Relaxed structures: InGaSb2

In InGaSb2, every Sb atom was replaced by N, As or Bi. Each began in the structure of InGaSb2, and the atoms and the lattice relaxed within its symmetry.

InGaBi2 (R3m), relaxed in PBE:
{"group": "R3m", "cell": {"a": 4.701, "c": 23.115}, "sites": [["Bi", "3a", 0, 0, 0.3709], ["Bi", "3a", 0, 0, 0.8797], ["Ga", "3a", 0, 0, 0.0004], ["In", "3a", 0, 0, 0.4991]]}

InGaBi2 (R3m), held on the lattice of InGaSb2, relaxed in PBE:
{"group": "R3m", "cell": {"a": 4.545, "c": 22.311}, "sites": [["Bi", "3a", 0, 0, 0.3704], ["Bi", "3a", 0, 0, 0.8801], ["Ga", "3a", 0, 0, 0.001], ["In", "3a", 0, 0, 0.4986]]}
